Tetragonal CrMoO6 from first principles

This crystal was modelled from WMoO6 (P4212; itself made from WO3 by substitution) by replacing W by Cr.

Structure relaxed by LDA in a DFT program. Relaxed separately: the machine-learned potential MACE-MPA-0.

Computing times, on virtual CPUs of a shared Intel Xeon (Granite Rapids) server
Method | k-points | One run
LDA | 6×6×4 | 96 s on 1 CPU
MACE-MPA-0 | n/a | under 1 s on 1 CPU
One run is the wall time to compute the 16-atom cell from scratch, at fixed geometry with those k-points, plus any analysis of its bands, orbitals and charges, which differs between methods.

A machine-learned potential finds that this structure, once disturbed, distorts and gains at least 80 meV per atom. The properties listed below are for a state with no moment on Cr.

The crystal is tetragonal, P4212 (No. 90), with a = 4.927 Å, c = 8.169 Å. Its sites are O 4f (0.263, 0.263, 1/2), 4e (0.177, 0.177, 0), 2c (1/2, 0, 0.259), 2c (0, 1/2, 0.264); Mo 2c (1/2, 0, 0.053); Cr 2c (0, 1/2, 0.457). Cr has 5 O at 1.57 to 1.78 Å; Mo has 5 O at 1.68 to 1.87 Å.

At 0 K, LDA finds it unstable, with imaginary vibration at the zone centre (down to 596i cm⁻¹).

Method | Formation energy (eV/atom) | Volume per atom (Å³) | Highest TO phonon at Γ (cm⁻¹)
LDA | −1.941 | 12.39 | 1037
MACE-MPA-0 | n/a | 14.11 | 1059

It has no band gap in LDA. r2SCAN in a DFT program has no result, as its relaxation didn't settle in 14 steps.